Relaxed structures from a DFT study of Si on Zn's site in ZnTe (F-43m)

They can include metastable forms and reference structures, such as a clean host or a free molecule. Learned potentials proposed many of the starting structures, and made any amorphous part.

A periodic cell (SiTe64Zn63, charge -3, net moment 1 μB), relaxed in r2SCAN+rVV10:
128
Lattice="-12.1628 0 12.1628 0 12.1628 12.1628 -12.1628 12.1628 0" pbc="T T T"
Zn -11.805 9.95 2.203
Zn -6.102 3.06 3.049
Zn -3.175 0.084 3.163
Te -10.66 10.673 4.49
Te -4.578 4.584 4.575
Te -7.613 7.614 4.554
Te -13.7 13.734 4.567
Zn -9.174 9.143 6.04
Zn -12.197 12.147 6.026
Zn -9.158 3.072 6.09
Zn -3.051 3.057 6.097
Zn -6.098 6.113 6.095
Zn -6.099 12.165 6.095
Zn -9.134 15.193 6.073
Zn -12.174 18.209 6.06
Zn -6.178 0.002 6.173
Te -7.619 4.585 7.614
Te -10.671 7.606 7.585
Te -4.557 7.613 7.612
Te -13.717 10.636 7.573
Te -7.613 10.621 7.608
Te -16.754 13.706 7.622
Te -10.662 13.661 7.587
Te -13.7 16.728 7.617
Zn -9.13 0.096 9.127
Zn -9.145 6.129 9.133
Zn -12.18 9.143 9.096
Zn -15.208 12.17 9.103
Zn -9.124 12.169 9.117
Zn -12.157 15.203 9.116
Zn -6.084 15.194 9.124
Zn -9.123 18.229 9.119
Zn -12.135 21.205 9.091
Zn -6.095 3.072 9.154
Zn -6.048 9.143 9.169
Zn -15.204 18.258 9.163
Te -10.644 4.577 10.64
Te -13.692 7.609 10.637
Te -10.647 10.642 10.644
Te -16.738 10.66 10.644
Te -13.691 13.688 10.642
Te -10.649 16.721 10.647
Te -13.688 19.772 10.644
Te -7.594 7.603 10.661
Te -4.5 10.674 10.657
Te -19.79 13.739 10.679
Te -7.593 13.662 10.656
Te -16.75 16.741 10.669
Zn -2.21 9.957 11.793
Zn -9.093 21.204 12.131
Zn -12.169 6.082 12.163
Zn -15.212 9.131 12.153
Zn -9.101 9.14 12.175
Zn -18.283 12.175 12.168
Zn -12.163 12.176 12.16
Zn -6.036 12.151 12.191
Zn -15.2 15.242 12.175
Zn -9.119 15.203 12.155
Zn -6.063 18.211 12.171
Zn -12.176 18.275 12.171
Zn -21.387 15.194 12.261
Zn -18.283 18.224 12.274
Si -12.336 23.165 12.331
Te -22.935 13.607 13.561
Te -16.736 19.756 13.598
Te -13.692 4.568 13.686
Te -16.732 7.611 13.686
Te -10.641 7.608 13.689
Te -7.58 10.638 13.712
Te -19.815 10.661 13.675
Te -13.691 10.65 13.689
Te -16.734 13.694 13.682
Te -10.645 13.689 13.69
Te -4.576 13.738 13.694
Te -19.823 16.694 13.72
Te -7.621 16.73 13.696
Te -13.714 16.766 13.709
Te -10.647 19.771 13.685
Te -14.436 22.238 14.426
Zn -24.277 15.159 15.128
Zn -15.205 6.087 15.202
Zn -12.158 9.131 15.209
Zn -18.277 9.16 15.181
Zn -15.214 12.189 15.212
Zn -9.109 12.169 15.206
Zn -21.363 12.291 15.16
Zn -18.255 15.225 15.226
Zn -12.182 15.243 15.195
Zn -21.294 18.248 15.237
Zn -9.164 18.26 15.201
Zn -15.258 18.38 15.247
Zn -18.167 21.219 15.183
Te -13.688 7.611 16.731
Te -16.728 10.643 16.726
Te -10.65 10.661 16.736
Te -19.763 13.682 16.726
Te -13.685 13.695 16.732
Te -7.626 13.707 16.75
Te -22.828 16.695 16.712
Te -16.731 16.732 16.726
Te -10.672 16.741 16.746
Te -19.768 19.768 16.732
Te -13.609 19.753 16.728
Te -16.87 22.817 16.865
Zn -9.12 9.124 18.241
Zn -15.233 15.226 18.248
Zn -18.258 18.236 18.25
Zn -15.191 21.216 18.16
Zn -15.185 9.159 18.274
Zn -12.174 12.175 18.281
Zn -12.279 18.225 18.275
Te -22.791 19.71 19.711
Te -13.681 10.661 19.814
Te -16.73 13.683 19.761
Te -10.682 13.739 19.786
Te -19.775 16.7 19.766
Te -13.726 16.694 19.817
Te -16.738 19.766 19.764
Te -19.829 22.812 19.825
Zn -15.242 18.247 21.289
Zn -18.247 21.286 21.277
Zn -15.168 12.291 21.361
Zn -12.267 15.193 21.379
Te -22.664 22.7 22.662
Te -16.72 16.696 22.821
Te -19.715 19.709 22.787
Te -13.568 13.61 22.931
Zn -15.139 15.162 24.268

A periodic cell (SiTe64Zn63, charge -1, net moment 1 μB), relaxed in r2SCAN+rVV10:
128
Lattice="-12.1628 0 12.1628 0 12.1628 12.1628 -12.1628 12.1628 0" pbc="T T T"
Zn -9.096 9.117 0.054
Zn -3.043 6.087 3.049
Zn -9.172 12.182 3.044
Zn -12.189 15.188 3.089
Te -4.565 4.563 4.568
Te -7.605 7.605 4.56
Te -10.665 10.619 4.556
Te -13.722 13.658 4.573
Zn -6.081 6.091 6.086
Zn -9.137 9.128 6.077
Zn -12.164 12.162 6.063
Zn -6.088 12.177 6.088
Zn -15.201 15.197 6.08
Zn -9.129 15.208 6.08
Te -7.599 4.56 7.601
Te -10.645 7.592 7.604
Te -4.556 7.606 7.608
Te -13.682 10.636 7.601
Te -7.603 10.641 7.604
Te -16.718 13.679 7.597
Te -10.648 13.68 7.6
Te -13.681 16.727 7.603
Zn -9.133 6.065 9.132
Zn -12.168 9.117 9.122
Zn -6.077 9.128 9.136
Zn -0.044 9.115 9.108
Zn -15.2 12.159 9.116
Zn -9.122 12.17 9.121
Zn -18.218 15.207 9.115
Zn -12.16 15.208 9.12
Zn -6.082 15.209 9.128
Zn -9.124 18.245 9.124
Zn -15.188 18.26 9.135
Zn -3.04 12.18 9.171
Te -10.657 4.536 10.647
Te -13.681 7.589 10.644
Te -7.607 7.593 10.645
Te -16.718 10.629 10.638
Te -10.643 10.643 10.643
Te -19.728 13.669 10.614
Te -13.683 13.683 10.642
Te -7.599 13.68 10.647
Te -16.716 16.729 10.639
Te -10.645 16.727 10.645
Te -4.555 10.621 10.663
Te -13.7 19.778 10.665
Si -10.957 0.961 10.92
Zn -12.175 6.053 12.173
Zn -15.201 9.114 12.161
Zn -9.125 9.116 12.168
Zn -18.231 12.162 12.15
Zn -12.163 12.165 12.162
Zn -6.065 12.163 12.165
Zn -21.351 15.096 12.19
Zn -15.204 15.211 12.164
Zn -9.12 15.208 12.16
Zn -3.087 15.196 12.2
Zn -18.252 18.232 12.168
Zn -12.158 18.267 12.161
Zn -15.156 21.344 12.27
Te -13.56 22.919 13.547
Te -13.699 4.555 13.708
Te -16.73 7.607 13.689
Te -10.646 7.588 13.681
Te -13.683 10.639 13.683
Te -7.602 10.636 13.682
Te -19.762 10.672 13.699
Te -22.915 13.633 13.715
Te -16.722 13.683 13.682
Te -10.642 13.683 13.684
Te -4.574 13.66 13.722
Te -19.777 16.692 13.651
Te -13.68 16.726 13.681
Te -7.603 16.728 13.681
Te -16.726 19.752 13.68
Te -10.663 19.781 13.701
Zn -12.27 21.356 15.145
Zn -15.125 24.236 15.124
Zn -18.252 9.137 15.205
Zn -12.161 9.114 15.202
Zn -15.205 12.167 15.205
Zn -9.118 12.159 15.2
Zn -18.266 15.202 15.192
Zn -12.165 15.211 15.204
Zn -6.08 15.199 15.202
Zn -21.283 18.21 15.181
Zn -15.213 18.244 15.207
Zn -9.134 18.259 15.192
Zn -18.241 21.269 15.201
Te -13.686 7.608 16.735
Te -16.725 10.649 16.731
Te -10.641 10.633 16.72
Te -19.776 13.681 16.722
Te -13.683 13.683 16.723
Te -7.597 13.681 16.716
Te -22.81 16.727 16.73
Te -16.73 16.704 16.716
Te -10.641 16.73 16.72
Te -19.771 19.737 16.707
Te -13.688 19.765 16.715
Te -16.695 22.783 16.69
Zn -12.15 12.167 18.237
Zn -6.027 12.162 18.187
Zn -15.211 15.203 18.248
Zn -9.116 15.206 18.222
Zn -24.319 18.249 18.248
Zn -18.245 18.231 18.234
Zn -12.176 18.249 18.236
Zn -21.286 21.259 18.224
Zn -15.206 21.275 18.237
Zn -15.199 9.139 18.259
Te -10.619 13.678 19.737
Te -19.693 22.763 19.688
Te -13.69 10.671 19.772
Te -16.72 13.681 19.778
Te -19.766 16.723 19.766
Te -13.677 16.714 19.758
Te -16.718 19.74 19.76
Te -22.809 19.766 19.772
Zn -21.189 24.267 21.19
Zn -12.225 15.14 21.318
Zn -15.198 18.226 21.282
Zn -18.228 21.263 21.281
Te -16.728 16.727 22.812
Te -19.771 19.767 22.808
Te -22.754 22.746 22.761
Te -13.707 13.643 22.912
Zn -18.249 18.251 24.321

A periodic cell (SiTe64Zn63, charge +1, net moment 1 μB), relaxed in r2SCAN+rVV10:
128
Lattice="-12.1628 0 12.1628 0 12.1628 12.1628 -12.1628 12.1628 0" pbc="T T T"
Zn -6.078 6.079 0.011
Zn -9.087 9.092 0.028
Zn -3.073 3.073 0.05
Zn -9.116 6.082 3.046
Zn -6.077 9.117 3.05
Zn -3.093 0.04 3.094
Zn -6.093 3.056 3.051
Zn -0.051 3.07 3.074
Zn -3.052 6.096 3.054
Zn -12.134 9.093 3.075
Zn -9.108 12.129 3.055
Te -4.563 4.564 4.565
Te -7.6 7.6 4.562
Te -10.644 10.643 4.571
Te -13.687 13.682 4.582
Zn -6.081 0.009 6.082
Zn -9.111 3.056 6.069
Zn -3.051 3.058 6.095
Zn -12.152 6.079 6.084
Zn -6.08 6.087 6.083
Zn -0.008 6.077 6.077
Zn -15.2 9.124 6.091
Zn -9.113 9.117 6.086
Zn -3.048 9.117 6.078
Zn -12.162 12.164 6.103
Zn -6.083 12.151 6.08
Zn -9.124 15.199 6.088
Te -7.598 4.564 7.6
Te -10.641 7.604 7.602
Te -4.56 7.601 7.603
Te -13.684 10.64 7.606
Te -7.603 10.641 7.605
Te -16.722 13.684 7.603
Te -10.641 13.684 7.606
Te -13.683 16.724 7.607
Zn -9.068 0.04 9.07
Zn -12.113 3.073 9.089
Zn -6.067 3.058 9.112
Zn -15.2 6.087 9.126
Zn -9.108 6.095 9.111
Zn -3.045 6.082 9.118
Zn -18.235 9.124 9.126
Zn -12.16 9.126 9.124
Zn -6.085 9.117 9.114
Zn -0.028 9.093 9.088
Zn -3.058 12.13 9.105
Zn -15.202 12.168 9.124
Zn -9.124 12.162 9.124
Zn -12.166 15.204 9.125
Zn -6.089 15.2 9.124
Zn -9.125 18.237 9.124
Te -10.639 4.577 10.641
Te -13.684 7.604 10.642
Te -7.6 7.603 10.644
Te -16.719 10.64 10.642
Te -10.642 10.643 10.643
Te -4.57 10.643 10.645
Te -19.742 13.682 10.638
Te -13.682 13.683 10.643
Te -7.605 13.684 10.642
Te -16.719 16.724 10.643
Te -10.641 16.72 10.642
Te -13.679 19.76 10.646
Zn -9.089 3.07 12.111
Zn -3.075 9.092 12.134
Zn -12.162 6.105 12.163
Zn -6.086 6.077 12.155
Zn -15.201 9.126 12.166
Zn -9.124 9.126 12.16
Zn -18.222 12.164 12.164
Zn -12.163 12.166 12.163
Zn -6.102 12.164 12.163
Zn -15.2 15.204 12.16
Zn -9.125 15.204 12.166
Zn -12.162 18.228 12.163
Si -12.161 24.286 12.164
Te -13.685 4.577 13.686
Te -16.723 7.604 13.685
Te -10.64 7.604 13.686
Te -19.755 10.643 13.682
Te -13.682 10.643 13.684
Te -7.605 10.64 13.685
Te -22.804 13.705 13.683
Te -16.719 13.684 13.685
Te -10.642 13.682 13.684
Te -4.578 13.682 13.688
Te -19.767 16.715 13.687
Te -13.683 16.72 13.684
Te -7.605 16.724 13.685
Te -16.73 19.756 13.686
Te -10.645 19.76 13.681
Te -13.748 22.77 13.746
Zn -9.126 6.086 15.2
Zn -12.166 9.126 15.201
Zn -6.09 9.123 15.2
Zn -15.201 12.162 15.201
Zn -9.123 12.168 15.202
Zn -18.237 15.2 15.201
Zn -12.16 15.204 15.201
Zn -15.201 18.237 15.201
Te -13.682 7.603 16.725
Te -16.721 10.641 16.722
Te -10.641 10.64 16.72
Te -19.768 13.68 16.72
Te -13.683 13.684 16.721
Te -7.602 13.684 16.724
Te -22.801 16.715 16.721
Te -16.723 16.721 16.724
Te -10.641 16.724 16.72
Te -19.766 19.76 16.722
Te -13.685 19.757 16.73
Te -16.734 22.793 16.735
Zn -9.125 9.123 18.235
Zn -12.163 12.164 18.223
Zn -15.201 15.2 18.236
Zn -18.244 18.244 18.244
Te -10.637 13.682 19.747
Te -13.681 10.643 19.756
Te -16.722 13.68 19.766
Te -19.765 16.721 19.765
Te -13.684 16.719 19.766
Te -22.802 19.756 19.759
Te -16.721 19.76 19.767
Te -19.753 22.793 19.754
Te -22.742 22.77 22.741
Te -13.682 13.703 22.806
Te -16.722 16.718 22.804
Te -19.758 19.756 22.803

A periodic cell (SiTe27Zn26), relaxed in r2SCAN+rVV10:
54
Lattice="9.1221 0 -9.1221 0 9.1221 -9.1221 9.1221 9.1221 0" pbc="T T T"
Zn 15.156 15.206 -18.154
Te 10.523 10.523 -16.82
Te 13.624 13.603 -16.722
Te 16.486 16.686 -16.445
Zn 15.179 12.138 -15.188
Zn 12.142 15.17 -15.208
Zn 9.067 6.073 -15.136
Te 10.617 7.596 -13.66
Te 13.659 10.586 -13.689
Te 10.626 13.614 -13.721
Te 13.679 16.656 -13.68
Te 7.582 10.676 -13.631
Te 16.71 13.617 -13.646
Zn 12.162 12.146 -12.172
Zn 9.187 15.212 -12.185
Zn 6.092 6.057 -12.143
Zn 12.168 6.108 -12.142
Zn 9.109 9.135 -12.144
Zn 15.215 9.124 -12.129
Te 10.917 16.676 -10.865
Te 4.599 10.674 -10.652
Te 10.639 4.562 -10.631
Te 7.594 7.592 -10.638
Te 13.682 7.606 -10.602
Te 10.632 10.649 -10.629
Te 16.745 10.641 -10.588
Te 13.708 13.623 -10.646
Te 7.631 13.776 -10.592
Zn 3.096 6.069 -9.158
Si 9.036 17.877 -9.195
Zn 6.082 3.04 -9.077
Zn 9.119 6.089 -9.114
Zn 6.087 9.136 -9.122
Zn 12.152 9.137 -9.104
Zn 9.122 12.192 -9.111
Te 7.598 4.569 -7.588
Te 4.569 7.598 -7.612
Te 10.64 7.595 -7.591
Te 7.604 10.649 -7.601
Te 13.64 10.675 -7.575
Te 10.611 13.762 -7.615
Zn 9.089 2.993 -6.113
Zn 3.009 3.13 -6.096
Zn 6.088 6.115 -6.061
Zn 2.992 9.099 -6.111
Zn 9.129 9.138 -6.079
Zn 5.953 0.096 -5.942
Te 10.656 10.67 -4.585
Te 4.56 4.591 -4.549
Te 7.625 7.612 -4.543
Zn 3.171 0.083 -3.157
Zn 0.023 3.025 -3.016
Zn 6.117 3.142 -2.992
Zn 2.988 2.982 -0.018

A periodic cell (SiTe64Zn63, charge -2), relaxed in r2SCAN+rVV10:
128
Lattice="-12.1628 0 12.1628 0 12.1628 12.1628 -12.1628 12.1628 0" pbc="T T T"
Zn -10.037 9.988 0.854
Zn -0.027 2.999 2.976
Zn -9.105 6.06 3.044
Zn -6.069 9.092 3.032
Te -10.658 10.624 4.537
Te -4.564 4.564 4.566
Te -7.6 7.592 4.57
Te -13.692 13.682 4.566
Zn -3.041 3.052 6.091
Zn -6.075 6.088 6.093
Zn -9.138 9.128 6.067
Zn -12.16 12.142 6.063
Zn -6.067 12.144 6.091
Zn -9.136 15.216 6.095
Te -7.603 4.559 7.602
Te -10.649 7.596 7.599
Te -4.553 7.609 7.611
Te -13.694 10.637 7.599
Te -7.606 10.629 7.603
Te -16.725 13.682 7.596
Te -10.658 13.673 7.6
Te -13.685 16.729 7.603
Zn -9.134 6.075 9.123
Zn -12.18 9.113 9.122
Zn -6.068 9.136 9.138
Zn -15.221 12.155 9.127
Zn -9.123 12.169 9.12
Zn -18.238 15.211 9.127
Zn -12.159 15.215 9.13
Zn -15.165 18.289 9.141
Te -10.672 4.56 10.628
Te -13.706 7.596 10.639
Te -7.602 7.596 10.639
Te -16.751 10.62 10.622
Te -10.649 10.638 10.639
Te -19.785 13.687 10.61
Te -13.688 13.684 10.64
Te -7.604 13.681 10.645
Te -16.705 16.733 10.629
Te -10.635 16.736 10.635
Te -13.652 19.83 10.637
Te -4.549 10.655 10.653
Zn -9.174 3.015 12.144
Zn -18.287 12.14 12.13
Zn -12.162 18.266 12.142
Zn -12.182 6.077 12.162
Zn -15.237 9.122 12.171
Zn -9.126 9.12 12.161
Zn -12.172 12.168 12.166
Zn -6.071 12.173 12.172
Zn -15.214 15.202 12.176
Zn -9.125 15.226 12.168
Zn -18.257 18.214 12.158
Zn -15.212 21.295 12.203
Si -11.694 23.642 12.249
Te -13.713 4.56 13.679
Te -16.734 7.566 13.669
Te -10.649 7.596 13.682
Te -19.73 10.639 13.721
Te -13.686 10.637 13.683
Te -7.603 10.64 13.683
Te -22.812 13.643 13.669
Te -16.746 13.665 13.663
Te -10.639 13.682 13.683
Te -4.567 13.704 13.691
Te -19.783 16.686 13.659
Te -13.684 16.727 13.673
Te -7.585 16.726 13.674
Te -16.743 19.728 13.675
Te -10.688 19.703 13.758
Te -13.796 22.73 13.849
Zn -15.21 6.096 15.204
Zn -12.165 9.124 15.214
Zn -6.094 9.095 15.191
Zn -21.249 12.201 15.211
Zn -15.217 12.167 15.198
Zn -9.122 12.166 15.214
Zn -3.096 12.178 15.239
Zn -18.266 15.176 15.199
Zn -12.168 15.211 15.199
Zn -6.098 15.213 15.201
Zn -21.287 18.217 15.184
Zn -15.216 18.225 15.208
Zn -12.25 21.188 15.274
Te -13.687 7.6 16.733
Te -16.723 10.626 16.722
Te -10.642 10.639 16.733
Te -13.691 13.682 16.716
Te -7.602 13.687 16.731
Te -22.817 16.668 16.672
Te -16.744 16.698 16.713
Te -10.639 16.718 16.724
Te -19.776 19.738 16.708
Te -16.74 22.776 16.722
Te -19.754 13.69 16.774
Te -13.747 19.696 16.814
Zn -15.225 15.19 18.245
Zn -9.137 15.204 18.248
Zn -24.306 18.194 18.193
Zn -18.256 18.224 18.243
Zn -18.223 24.306 18.216
Zn -15.19 9.145 18.26
Zn -12.167 12.17 18.254
Zn -12.171 18.205 18.273
Zn -21.286 21.264 18.261
Zn -15.253 21.267 18.284
Te -22.802 19.671 19.705
Te -19.709 22.794 19.707
Te -13.706 10.678 19.783
Te -16.718 13.655 19.775
Te -10.696 13.741 19.76
Te -19.784 16.729 19.778
Te -13.707 16.704 19.772
Te -16.778 19.753 19.79
Zn -9.11 12.215 21.14
Zn -12.113 9.149 21.191
Zn -18.251 15.194 21.259
Zn -15.235 18.233 21.273
Zn -15.145 12.263 21.377
Zn -12.29 15.169 21.361
Zn -21.196 18.325 21.35
Zn -18.357 21.199 21.352
Te -22.291 22.407 22.38
Te -16.74 16.705 22.782
Te -13.636 13.655 22.943
Te -19.842 19.829 22.963
Zn -18.266 18.249 24.213
Zn -15.206 15.196 24.264

A periodic cell (SiTe27Zn26, charge -2), relaxed in r2SCAN+rVV10:
54
Lattice="9.1221 0 -9.1221 0 9.1221 -9.1221 9.1221 9.1221 0" pbc="T T T"
Te 10.584 10.61 -16.735
Te 13.566 13.542 -16.721
Te 16.215 16.228 -16.177
Zn 12.113 9.105 -15.226
Zn 15.165 12.135 -15.179
Zn 9.164 12.164 -15.143
Zn 12.253 15.222 -15.109
Te 13.779 16.824 -13.782
Te 10.604 7.534 -13.699
Te 13.638 10.578 -13.657
Te 10.651 13.713 -13.65
Te 7.586 10.659 -13.644
Te 16.713 13.543 -13.593
Zn 15.12 15.224 -12.263
Zn 9.096 9.091 -12.182
Zn 12.189 17.975 -12.18
Zn 12.161 6.095 -12.134
Zn 15.222 9.134 -12.111
Zn 6.062 12.162 -12.122
Zn 12.143 12.161 -12.149
Zn 9.217 15.282 -12.082
Te 7.578 7.548 -10.659
Te 4.537 10.578 -10.684
Te 13.64 13.724 -10.67
Te 10.643 4.532 -10.635
Te 13.717 7.553 -10.59
Te 10.633 10.589 -10.642
Te 16.708 10.695 -10.63
Te 7.625 13.673 -10.648
Te 10.577 16.863 -10.558
Zn 15.131 12.201 -9.161
Zn 12.1 15.279 -9.21
Zn 9.117 6.074 -9.107
Zn 6.071 9.113 -9.139
Zn 12.179 9.097 -9.097
Zn 3.009 12.045 -9.149
Zn 9.116 12.141 -9.116
Zn 6.062 15.053 -9.07
Si 17.585 9.074 -8.564
Te 7.593 4.534 -7.588
Te 4.549 7.576 -7.603
Te 10.658 7.558 -7.575
Te 7.591 10.61 -7.591
Te 13.629 10.68 -7.6
Te 10.659 13.663 -7.63
Zn 6.949 0.797 -6.975
Zn 3.009 3.048 -6.051
Zn 6.098 6.092 -6.074
Zn 9.145 9.124 -6.062
Zn 9.103 15.035 -6.053
Te 4.557 4.563 -4.548
Te 7.61 7.593 -4.532
Te 10.692 10.583 -4.531
Zn 9.161 12.08 -3.034

A periodic cell (SiTe64Zn63, charge -2), relaxed in r2SCAN+rVV10:
128
Lattice="-12.1628 0 12.1628 0 12.1628 12.1628 -12.1628 12.1628 0" pbc="T T T"
Si -0.584 0.024 0.571
Zn -2.152 0.804 2.145
Zn -6.094 3.045 3.052
Te -10.663 10.605 4.514
Te -4.559 4.568 4.561
Te -7.601 7.6 4.556
Te -13.669 13.724 4.594
Zn -12.171 12.136 6.042
Zn -3.051 3.041 6.091
Zn -6.077 6.089 6.082
Zn -9.137 9.13 6.062
Zn -6.09 12.16 6.08
Zn -9.125 15.202 6.075
Te -7.595 4.557 7.598
Te -10.64 7.593 7.599
Te -4.555 7.603 7.604
Te -13.695 10.617 7.57
Te -7.602 10.628 7.602
Te -16.737 13.669 7.587
Te -10.648 13.662 7.583
Te -13.685 16.724 7.6
Zn -9.119 6.081 9.12
Zn -12.172 9.127 9.103
Zn -6.061 9.136 9.141
Zn -15.195 12.161 9.084
Zn -9.12 12.17 9.116
Zn -18.23 15.187 9.113
Zn -12.156 15.198 9.108
Zn -15.182 18.254 9.126
Te -10.63 4.545 10.633
Te -13.671 7.587 10.634
Te -7.6 7.594 10.64
Te -16.711 10.63 10.619
Te -10.639 10.635 10.639
Te -19.756 13.647 10.596
Te -13.683 13.677 10.633
Te -7.587 13.666 10.644
Te -16.721 16.721 10.632
Te -10.632 16.712 10.632
Te -13.631 19.764 10.6
Te -4.516 10.614 10.662
Zn -15.2 9.116 12.145
Zn -18.245 12.155 12.14
Zn -21.276 15.144 12.124
Zn -12.165 6.053 12.164
Zn -9.106 9.126 12.171
Zn -6.05 12.142 12.169
Zn -12.155 12.166 12.154
Zn -15.199 15.21 12.157
Zn -9.11 15.199 12.156
Zn -18.291 18.181 12.171
Zn -12.155 18.248 12.154
Zn -15.205 21.144 12.16
Te -10.6 19.765 13.629
Te -13.681 4.532 13.679
Te -16.719 7.601 13.682
Te -10.637 7.589 13.674
Te -19.769 10.631 13.656
Te -13.678 10.634 13.678
Te -7.574 10.621 13.693
Te -22.789 13.733 13.691
Te -16.72 13.673 13.672
Te -10.633 13.677 13.684
Te -4.598 13.731 13.665
Te -19.794 16.665 13.673
Te -13.68 16.725 13.68
Te -7.601 16.726 13.683
Te -16.807 19.67 13.68
Te -14.176 22.335 14.163
Zn -15.185 6.067 15.186
Zn -18.253 9.13 15.189
Zn -12.147 9.118 15.202
Zn -21.311 12.159 15.16
Zn -15.199 12.164 15.199
Zn -9.088 12.163 15.197
Zn -18.258 15.177 15.204
Zn -12.159 15.21 15.198
Zn -21.254 18.245 15.191
Zn -15.213 18.251 15.209
Zn -9.127 18.255 15.182
Zn -12.168 21.147 15.195
Zn -24.27 15.226 15.255
Zn -18.146 21.332 15.279
Te -16.645 22.941 16.636
Te -13.683 7.603 16.72
Te -16.721 10.638 16.722
Te -10.624 10.635 16.716
Te -19.783 13.655 16.719
Te -13.673 13.676 16.722
Te -7.587 13.671 16.738
Te -16.727 16.686 16.72
Te -10.63 16.719 16.721
Te -22.773 16.774 16.748
Te -19.735 19.757 16.702
Te -13.68 19.671 16.802
Zn -15.285 21.332 18.136
Zn -9.112 15.187 18.234
Zn -18.238 18.232 18.231
Zn -21.265 21.25 18.225
Zn -18.209 24.227 18.208
Zn -12.159 6.098 18.258
Zn -15.188 9.133 18.256
Zn -12.143 12.163 18.251
Zn -15.21 15.182 18.251
Zn -12.168 18.183 18.285
Te -16.706 19.757 19.726
Te -19.73 22.753 19.726
Te -13.659 10.636 19.772
Te -16.73 13.659 19.774
Te -10.594 13.651 19.763
Te -19.762 16.714 19.757
Te -13.678 16.671 19.787
Te -22.804 19.767 19.765
Zn -15.194 18.251 21.248
Zn -15.169 12.172 21.304
Zn -18.243 15.205 21.283
Zn -12.124 15.159 21.27
Zn -21.279 18.248 21.272
Zn -18.226 21.251 21.257
Zn -24.212 21.362 21.326
Zn -21.257 24.192 21.261
Te -13.701 13.746 22.782
Te -16.756 16.783 22.766
Te -19.769 19.771 22.795
Te -22.836 22.934 22.833
Zn -21.328 21.362 24.207
Zn -15.265 15.238 24.262
Zn -18.265 18.268 24.318

A periodic cell (SiTe27Zn26, charge -2), relaxed in r2SCAN+rVV10:
54
Lattice="9.1221 0 -9.1221 0 9.1221 -9.1221 9.1221 9.1221 0" pbc="T T T"
Te 10.723 10.741 -16.66
Te 13.688 13.679 -16.722
Te 16.519 16.689 -16.371
Zn 12.171 15.203 -15.202
Zn 15.085 12.092 -15.102
Zn 9.048 6.051 -15.028
Te 13.545 10.447 -13.828
Te 10.654 13.676 -13.688
Te 13.693 16.725 -13.682
Te 10.616 7.599 -13.604
Te 7.61 10.75 -13.649
Te 16.672 13.572 -13.617
Zn 12.273 12.095 -12.287
Zn 6.101 6.082 -12.153
Zn 12.203 6.173 -12.111
Zn 9.129 9.197 -12.148
Zn 15.226 9.398 -12.149
Zn 9.057 3.019 -12.04
Te 11.019 16.687 -10.858
Te 10.648 4.622 -10.655
Te 13.759 13.577 -10.701
Te 7.609 7.642 -10.648
Te 13.738 7.694 -10.615
Te 10.666 10.71 -10.637
Te 4.615 10.75 -10.642
Te 7.67 13.849 -10.585
Te 16.874 10.545 -10.493
Zn 6.206 3.021 -9.194
Zn 3.228 6.055 -9.196
Zn 12.113 3.097 -9.125
Zn 9.146 6.142 -9.108
Zn 6.112 9.194 -9.123
Zn 12.188 9.19 -9.105
Zn 9.15 12.237 -9.101
Zn 15.196 6.19 -9.02
Si 0.405 8.529 -8.739
Te 7.6 4.623 -7.607
Te 4.653 7.604 -7.631
Te 10.669 7.651 -7.581
Te 7.62 10.709 -7.585
Te 13.689 10.743 -7.593
Te 10.65 13.797 -7.604
Zn 2.046 7.979 -7.086
Zn 9.132 3.096 -6.149
Zn 3.043 3.163 -6.09
Zn 6.152 6.178 -6.051
Zn 9.15 9.193 -6.059
Zn 5.981 0.147 -5.962
Te 10.664 10.746 -4.558
Te 4.595 4.65 -4.543
Te 7.644 7.695 -4.51
Zn 3.18 0.152 -3.148
Zn 9.239 6.191 -3.055
Zn 6.154 3.199 -2.982

A periodic cell (SiTe27Zn26, charge -3, net moment 1 μB), relaxed in r2SCAN+rVV10 with forces of up to 0.19 eV/Å left:
54
Lattice="9.1221 0 -9.1221 0 9.1221 -9.1221 9.1221 9.1221 0" pbc="T T T"
Zn 12.147 12.069 -18.096
Te 10.512 10.515 -16.867
Te 13.635 13.621 -16.773
Te 16.012 15.97 -15.955
Zn 12.09 9.19 -15.278
Zn 9.218 12.099 -15.231
Zn 15.13 12.231 -15.183
Zn 9.114 6.007 -15.106
Zn 12.295 15.147 -15.13
Te 10.654 7.596 -13.684
Te 7.597 10.629 -13.725
Te 13.632 10.622 -13.691
Te 10.655 13.667 -13.697
Te 13.69 16.775 -13.638
Te 16.752 13.512 -13.518
Zn 9.099 9.117 -12.187
Zn 15.147 15.19 -12.207
Zn 12.181 6.117 -12.117
Zn 15.153 9.155 -12.144
Zn 12.137 12.159 -12.149
Zn 9.243 15.233 -12.135
Zn 12.181 18.08 -12.075
Te 16.716 10.673 -10.664
Te 7.647 13.719 -10.659
Te 10.703 4.544 -10.597
Te 7.603 7.563 -10.645
Te 13.723 7.582 -10.592
Te 4.566 10.647 -10.644
Te 10.631 10.607 -10.616
Te 13.644 13.688 -10.629
Te 10.549 16.834 -10.554
Zn 12.113 15.288 -9.189
Zn 9.165 6.094 -9.104
Zn 6.107 9.149 -9.14
Zn 12.209 9.12 -9.082
Zn 9.12 12.194 -9.103
Zn 15.167 12.17 -9.136
Si 17.266 8.832 -8.825
Te 7.62 4.543 -7.598
Te 4.567 7.611 -7.61
Te 13.71 10.639 -7.559
Te 7.602 10.657 -7.571
Te 10.659 13.703 -7.591
Te 10.687 7.576 -7.546
Zn 6.917 0.362 -6.918
Zn 3.045 3.044 -6.073
Zn 6.124 6.119 -6.088
Zn 9.161 9.152 -6.064
Te 4.572 4.589 -4.564
Te 7.625 7.619 -4.531
Te 10.718 10.61 -4.522
Zn 0.108 2.973 -2.966
Zn 6.088 3.056 -3.039
Zn 6.96 6.871 -0.334
